Crystal record: YZrTaV (Pmm2)

YZrTaV was modelled from ScZrTaV (Pmm2; itself made from HfZr by substitution) by replacing Sc by Y.

VASP relaxed the cell in PBEsol, with PBE PAW potentials (V_sv, Y_sv, Zr_sv, Ta_pv), a 500 eV cutoff, Gaussian smearing of 0.1 eV.

Computing times, on virtual CPUs of a shared server
Method | k-points | One run
PBEsol (VASP) | 10×8×7 | 4.8 min on 1 CPU
One run is the wall time to compute the 4-atom cell from scratch, at fixed geometry with those k-points, plus any analysis of its bands, orbitals and charges, which differs between methods.

The density of states is a broadened average over interpolated bands, and can be 20% or more from the value at the Fermi level itself. The Fermi velocity is from interpolated bands, which at times puts it 10 to 20% too low.

{"space_group": "Pmm2 (No. 25)", "abc_angstrom": [3.447, 4.547, 5.138], "angles": [90, 90, 90], "sites": [["Y", "1d", 0.5, 0.5, 0.1457], ["V", "1c", 0.5, 0, 0.5633], ["Zr", "1a", 0, 0, 0.9965], ["Ta", "1b", 0, 0.5, 0.6279]]}

In PBEsol it is unstable against its elements.

Method | Formation energy (eV/atom) | Volume per atom (Å³) | Density of states at E_F (states/eV per atom) | Mean Fermi velocity (10⁵ m/s)
PBEsol | 0.463 | 20.13 | 1.08 | 3.0

It has no band gap in PBEsol. The machine-learned potential MACE-MPA-0 has no result, as it relaxes the crystal to another structure.